Relaxed structures: ZnC

In ZnC, one C atom in 18 was replaced by B or Si. All runs used one cell of 36 atoms, in which the atoms and the lattice relaxed.

ZnC (P-3m1), relaxed in r2SCAN+D3(BJ):
{"group": "P-3m1", "cell": {"a": 2.473, "c": 9.663}, "sites": [["C", "2d", "1/3", "2/3", 0.5], ["Zn", "2d", "1/3", "2/3", 0.8614]]}

ZnC (P-3m1), relaxed in rVV10:
{"group": "P-3m1", "cell": {"a": 2.501, "c": 9.949}, "sites": [["C", "2d", "1/3", "2/3", 0.5], ["Zn", "2d", "1/3", "2/3", 0.1414]]}

ZnC (P-3m1), relaxed in HSE06+D3(BJ):
{"group": "P-3m1", "cell": {"a": 2.476, "c": 9.43}, "sites": [["C", "2d", "1/3", "2/3", 0.5], ["Zn", "2d", "1/3", "2/3", 0.1418]]}

B substituting for C in ZnC (P-3m1), 1 in 18, relaxed in r2SCAN+D3(BJ):
{"group": "R3m", "cell": {"a": 7.475, "c": 27.79}, "sites": [["B", "3a", 0, 0, 0.9439], ["C", "3a", 0, 0, 0.2777], ["C", "3a", 0, 0, 0.611], ["C", "9b", 0.1028, 0.5514, 0.6107], ["C", "9b", 0.111, 0.5555, 0.9443], ["C", "9b", 0.1111, 0.2222, 0.6109], ["C", "18c", 0.0011, 0.332, 0.2776], ["Zn", "3a", 0, 0, 0.0571], ["Zn", "3a", 0, 0, 0.3963], ["Zn", "3a", 0, 0, 0.7307], ["Zn", "9b", 0.111, 0.222, 0.1585], ["Zn", "9b", 0.1111, 0.5555, 0.4959], ["Zn", "9b", 0.1111, 0.2222, 0.4931], ["Zn", "18c", 0.0002, 0.3334, 0.7296]]}

B substituting for C in ZnC (P-3m1), 1 in 18, relaxed in rVV10:
{"group": "R3m", "cell": {"a": 7.562, "c": 28.701}, "sites": [["B", "3a", 0, 0, 0.389], ["C", "3a", 0, 0, 0.0556], ["C", "3a", 0, 0, 0.7222], ["C", "9b", 0.218, 0.4361, 0.0557], ["C", "9b", 0.2222, 0.1111, 0.7224], ["C", "9b", 0.2222, 0.4444, 0.7223], ["C", "18c", 0.0026, 0.3347, 0.7223], ["Zn", "3a", 0, 0, 0.2825], ["Zn", "3a", 0, 0, 0.6023], ["Zn", "3a", 0, 0, 0.9388], ["Zn", "9b", 0.2219, 0.111, 0.1755], ["Zn", "9b", 0.2221, 0.1111, 0.8386], ["Zn", "9b", 0.2222, 0.4443, 0.1703], ["Zn", "18c", 0.0001, 0.3328, 0.2703]]}

B substituting for C in ZnC (P-3m1), 1 in 18, relaxed in HSE06+D3(BJ):
{"group": "R3m", "cell": {"a": 7.483, "c": 27.203}, "sites": [["B", "3a", 0, 0, 0.3896], ["C", "3a", 0, 0, 0.0557], ["C", "3a", 0, 0, 0.7224], ["C", "9b", 0.2178, 0.4357, 0.0561], ["C", "9b", 0.2222, 0.1111, 0.7225], ["C", "9b", 0.2222, 0.4444, 0.7224], ["C", "18c", 0.0025, 0.3346, 0.7225], ["Zn", "3a", 0, 0, 0.2793], ["Zn", "3a", 0, 0, 0.6028], ["Zn", "3a", 0, 0, 0.9378], ["Zn", "9b", 0.2218, 0.1109, 0.1746], ["Zn", "9b", 0.2221, 0.4443, 0.1688], ["Zn", "9b", 0.2222, 0.1111, 0.8395], ["Zn", "18c", 0.0002, 0.3337, 0.9377]]}

Si substituting for C in ZnC (P-3m1), 1 in 18, relaxed in r2SCAN+D3(BJ):
{"group": "R3m", "cell": {"a": 7.519, "c": 28.34}, "sites": [["C", "3a", 0, 0, 0.0623], ["C", "3a", 0, 0, 0.7247], ["C", "9b", 0.2113, 0.4226, 0.0532], ["C", "9b", 0.2216, 0.1108, 0.7241], ["C", "9b", 0.2218, 0.1109, 0.0623], ["C", "18c", 0.0052, 0.3354, 0.7253], ["Si", "3a", 0, 0, 0.3593], ["Zn", "3a", 0, 0, 0.2729], ["Zn", "3a", 0, 0, 0.6022], ["Zn", "3a", 0, 0, 0.9387], ["Zn", "9b", 0.2217, 0.1108, 0.5038], ["Zn", "9b", 0.2218, 0.1109, 0.8405], ["Zn", "9b", 0.2218, 0.1109, 0.1775], ["Zn", "18c", 0.0003, 0.3344, 0.2673]]}

Si substituting for C in ZnC (P-3m1), 1 in 18, relaxed in rVV10:
{"group": "R3m", "cell": {"a": 7.613, "c": 29.468}, "sites": [["C", "3a", 0, 0, 0.0621], ["C", "3a", 0, 0, 0.7248], ["C", "9b", 0.2105, 0.421, 0.0543], ["C", "9b", 0.2215, 0.1108, 0.7245], ["C", "9b", 0.2218, 0.1109, 0.0621], ["C", "18c", 0.0058, 0.3355, 0.7256], ["Si", "3a", 0, 0, 0.3629], ["Zn", "3a", 0, 0, 0.2787], ["Zn", "3a", 0, 0, 0.5994], ["Zn", "3a", 0, 0, 0.9417], ["Zn", "9b", 0.2217, 0.1108, 0.8392], ["Zn", "9b", 0.2219, 0.111, 0.1774], ["Zn", "9b", 0.2219, 0.111, 0.5019], ["Zn", "18c", 0.0002, 0.3333, 0.5997]]}

Si substituting for C in ZnC (P-3m1), 1 in 18, relaxed in HSE06+D3(BJ):
{"group": "R3m", "cell": {"a": 7.535, "c": 27.396}, "sites": [["C", "3a", 0, 0, 0.0615], ["C", "3a", 0, 0, 0.7242], ["C", "9b", 0.211, 0.4221, 0.0536], ["C", "9b", 0.2216, 0.1108, 0.7238], ["C", "9b", 0.2218, 0.1109, 0.0616], ["C", "18c", 0.0055, 0.3354, 0.7251], ["Si", "3a", 0, 0, 0.3593], ["Zn", "3a", 0, 0, 0.2695], ["Zn", "3a", 0, 0, 0.6049], ["Zn", "3a", 0, 0, 0.9417], ["Zn", "9b", 0.2217, 0.1109, 0.8401], ["Zn", "9b", 0.222, 0.111, 0.1771], ["Zn", "9b", 0.2221, 0.1111, 0.5008], ["Zn", "18c", 0.0004, 0.3346, 0.2696]]}
